Computed properties of NaLiZnTe2 (I-4m2)

This crystal was derived from KLiZnTe2 (I-4m2) by replacing K by Na.

Method
VASP relaxed the cell in PBEsol, with PBE PAW potentials (Li_sv, Na_pv, Zn, Te), a 520 eV cutoff, Gaussian smearing of 0.02 eV. That geometry also served for the hybrid HSE06 (VASP). A copy was also relaxed with the machine-learned potential PET-OMAD-S.

Computing times, on virtual CPUs of a shared Intel Xeon server
Method | k-points | One run
PBEsol (VASP) | 6×6×6 | not given
r2SCAN (GPAW) | 6×6×6 | 2.3 min on 4 CPUs
DD-RSH-CAM (VASP) | 3×3×3 | not given
HSE06 (VASP) | 4×4×4 | not given
RPA@r2SCAN (VASP) | n/a | not given
PET-OMAD-S | n/a | under 1 s on 1 CPU
One run is the wall time to compute the 5-atom cell from scratch, at fixed geometry with those k-points, plus any analysis of its bands, orbitals and charges, which differs between methods. One run of DD-RSH-CAM (VASP) leaves out the run for its permittivity. Semilocal runs correct the energies, forces and stresses of HSE06 (VASP) for a coarse k-mesh, and a single run's time leaves them out. The RPA's time for a cell covers about twenty starts of its program, on the primitive cell and several k-meshes, which count as one run.

A machine-learned potential finds that this structure, once disturbed, distorts and gains at least 35 meV per atom. Spin-orbit coupling is left out of the properties listed below, though the crystal holds Te. The HSE06 k-mesh is coarse, which can put its gap about 0.05 eV off.

Properties
Property | PBEsol | HSE06 | PET-OMAD-S
Band gap (eV) | 1.14 | 2.06 | n/a
Formation energy (eV/atom) | −0.698 | n/a | −0.708
Volume per atom (Å³) | 25.80 | n/a | 25.70
Harmonic-mean electron mass (m_e) | 0.129 | 0.158 | n/a
Highest TO phonon at Γ (cm⁻¹) | 346 | n/a | 347

In PBEsol the gap is indirect; the valence edge is mainly Te p; the conduction edge is mainly Zn s and Te s.

Stability
At 0 K, PBEsol finds it unstable against strain. The RPA's numerical error is about 5 meV per atom in a crystal with a clear gap and 15 in one without, or at times three times that, so it doesn't resolve smaller differences. In RPA@r2SCAN (VASP), at the PBEsol geometry and so with some strain energy, this crystal's formation energy from the elements is −0.877 eV/atom.

Structure
The crystal is tetragonal (I-4m2). Its primitive cell in JSON:
{"lattice_angstrom": [[0.0, -4.2459, 0.0], [-4.2459, 0.0, 0.0], [2.123, -2.123, -7.1551]], "species": ["Li", "Na", "Zn", "Te", "Te"], "fractional": [[0.25, 0.25, 0.5], [0.0, 0.0, 0.0], [0.75, 0.75, 0.5], [0.3662, 0.6338, 0.2675], [0.6338, 0.3662, 0.7325]]}